Relaxed structures: In2PAs

One point defect at a time was put into In2PAs: In-on-P antisite (site 2 of 3); In vacancy (site 1 of 5). The perfect cell has 32 atoms. Its lattice was held, and the atoms relaxed.

In2PAs (Pmm2), relaxed in r2SCAN (VASP):
{"group": "Pmm2", "cell": {"a": 4.248, "b": 16.997, "c": 5.999}, "sites": [["As", "2g", 0, 0.2471, 0.2496], ["As", "2h", 0.5, 0.3742, 0.75], ["In", "1c", 0.5, 0, 0.4925], ["In", "1d", 0.5, 0.5, 0.4923], ["In", "2g", 0, 0.1208, 0.9928], ["In", "2g", 0, 0.3768, 0.0071], ["In", "2h", 0.5, 0.2446, 0.5075], ["P", "1a", 0, 0, 0.2492], ["P", "1b", 0, 0.5, 0.2521], ["P", "2h", 0.5, 0.1208, 0.7502]]}

In2PAs (Pmm2), relaxed in PBEsol (VASP):
{"group": "Pmm2", "cell": {"a": 4.232, "b": 16.942, "c": 5.976}, "sites": [["As", "2g", 0, 0.247, 0.2492], ["As", "2h", 0.5, 0.3741, 0.7494], ["In", "1c", 0.5, 0, 0.4923], ["In", "1d", 0.5, 0.5, 0.492], ["In", "2g", 0, 0.1206, 0.9927], ["In", "2g", 0, 0.3769, 0.0074], ["In", "2h", 0.5, 0.2442, 0.5079], ["P", "1a", 0, 0, 0.2494], ["P", "1b", 0, 0.5, 0.252], ["P", "2h", 0.5, 0.1205, 0.7504]]}

A neutral In-on-P antisite (site 2 of 3) in In2PAs (Pmm2), 32-atom cell, spin-polarized, relaxed in r2SCAN (VASP):
{"group": "Amm2", "cell": {"a": 16.997, "b": 8.496, "c": 11.998}, "sites": [["As", "4c", 0.2481, 0, 0.3748], ["As", "4c", 0.2524, 0, 0.8748], ["As", "8f", 0.3752, 0.2496, 0.625], ["In", "2a", 0, 0, 0.876], ["In", "4c", 0.1215, 0, 0.5018], ["In", "4c", 0.132, 0, 0.011], ["In", "4c", 0.3772, 0, 0.4966], ["In", "4c", 0.3796, 0, 0.9986], ["In", "4d", 0, 0.2378, 0.2448], ["In", "4e", 0.5, 0.2498, 0.2543], ["In", "8f", 0.2466, 0.2494, 0.7474], ["P", "2a", 0, 0, 0.3749], ["P", "2b", 0.5, 0, 0.3739], ["P", "2b", 0.5, 0, 0.8731], ["P", "8f", 0.1244, 0.2486, 0.6248]]}

A neutral In-on-P antisite (site 2 of 3) in In2PAs (Pmm2), 32-atom cell, spin-polarized, relaxed in PBEsol (VASP):
{"group": "Amm2", "cell": {"a": 16.942, "b": 8.464, "c": 11.952}, "sites": [["As", "4c", 0.2482, 0, 0.3749], ["As", "4c", 0.2536, 0, 0.8751], ["As", "8f", 0.3752, 0.2492, 0.6254], ["In", "2a", 0, 0, 0.8774], ["In", "4c", 0.122, 0, 0.502], ["In", "4c", 0.1327, 0, 0.0097], ["In", "4c", 0.3775, 0, 0.4965], ["In", "4c", 0.3806, 0, 0.9997], ["In", "4d", 0, 0.2361, 0.2425], ["In", "4e", 0.5, 0.2497, 0.2548], ["In", "8f", 0.2466, 0.2494, 0.7476], ["P", "2a", 0, 0, 0.3754], ["P", "2b", 0.5, 0, 0.3738], ["P", "2b", 0.5, 0, 0.873], ["P", "8f", 0.1245, 0.2486, 0.6245]]}

A neutral In vacancy (site 1 of 5) in In2PAs (Pmm2), 32-atom cell, relaxed in r2SCAN (VASP):
31
Lattice="-4.2481 0 -5.9991 4.2481 0 -5.9991 0 -16.9972 0" pbc="T T T"
As 0 -2.246 -11.953
In 0 -10.707 -11.886
P 0 -0.242 -10.566
As 0 -12.944 -10.466
P 0 -8.57 -10.392
In -1.763 -4.098 -9.073
In 1.763 -4.098 -9.073
In -2.121 -12.897 -8.901
In 2.121 -12.897 -8.901
In -2.134 -8.517 -8.934
In 2.134 -8.517 -8.934
P -2.098 -15.022 -7.479
P 2.098 -15.022 -7.479
As -2.053 -6.309 -7.457
As 2.053 -6.309 -7.457
As -2.115 -10.691 -7.429
As 2.115 -10.691 -7.429
P -2.229 -2.095 -7.368
P 2.229 -2.095 -7.368
In 0 -15.011 -5.984
In 0 -10.632 -5.867
In 0 -2.168 -5.943
In 0 -6.391 -5.792
P 0 -0.061 -4.458
As 0 -12.855 -4.445
P 0 -8.539 -4.389
As 0 -4.227 -4.287
In -2.113 -0.11 -3
In 2.113 -0.11 -3
In 0 -6.737 -0.158
In 0 -15.102 -0.057

A neutral In vacancy (site 1 of 5) in In2PAs (Pmm2), 32-atom cell, relaxed in PBEsol (VASP):
31
Lattice="-4.232 0 -5.9758 4.232 0 -5.9758 0 -16.9423 0" pbc="T T T"
In 0 -10.669 -11.845
As 0 -2.278 -11.843
P 0 -0.252 -10.498
As 0 -12.909 -10.43
P 0 -8.53 -10.372
In -1.759 -4.045 -9.053
In 1.759 -4.045 -9.053
In -2.112 -12.863 -8.863
In 2.112 -12.863 -8.863
In -2.124 -8.483 -8.913
In 2.124 -8.483 -8.913
As -2.032 -6.265 -7.461
As 2.032 -6.265 -7.461
P -2.088 -14.98 -7.44
P 2.088 -14.98 -7.44
As -2.105 -10.653 -7.41
As 2.105 -10.653 -7.41
P -2.226 -2.097 -7.314
P 2.226 -2.097 -7.314
In 0 -14.972 -5.951
In 0 -2.164 -5.917
In 0 -10.599 -5.847
In 0 -6.372 -5.781
As 0 -12.816 -4.427
P 0 -8.509 -4.382
P 0 -0.071 -4.429
As 0 -4.219 -4.265
In -2.102 -0.118 -2.971
In 2.102 -0.118 -2.971
In 0 -6.71 -0.196
In 0 -15.071 -0.053
